Crystal record: Mg3Au2In2 (Cmmm)

This crystal was built from Mg3Ag2In2 (Cmmm) by replacing Ag by Au.

VASP relaxed the cell in r2SCAN, with PBE PAW potentials (Mg, In_d, Au), a 500 eV cutoff, Gaussian smearing of 0.1 eV. A copy was also relaxed with the machine-learned potential PET-OMat-S.

Computing times, on virtual CPUs of a shared Intel Xeon server
Method | k-points | One run
r2SCAN (VASP) | 12×11×11 | not given
r2SCAN (GPAW) | 12×11×11 | 26 min on 8 CPUs
PET-OMat-S | n/a | under 1 s on 1 CPU
One run is the wall time to compute the 7-atom cell from scratch, at fixed geometry with those k-points, plus any analysis of its bands, orbitals and charges, which differs between methods.

The density of states is a broadened average over interpolated bands, and can be 20% or more from the value at the Fermi level itself.

The crystal is orthorhombic (Cmmm). Its primitive cell in fractional coordinates:
a, b, c = 3.176, 3.282, 13.716 Å; α, β, γ = 83.13°, 90°, 90°
Mg 0 0 0
Mg 0 0.8793 0.2415
Mg 0 0.1207 0.7585
Au 0.5 0.5605 0.8791
Au 0.5 0.4395 0.1209
In 0.5 0.7015 0.597
In 0.5 0.2985 0.403

Formation energy (eV/atom): r2SCAN gives −0.408, PET-OMat-S gives −0.381
Volume per atom (Å³): r2SCAN gives 20.28, PET-OMat-S gives 21.11
Bulk modulus (GPa): PET-OMat-S gives 49
Density of states at E_F (states/eV per atom): r2SCAN gives 0.29

It has no band gap in r2SCAN.

At 0 K, PET-OMat-S finds no imaginary vibration in a supercell of 28 atoms.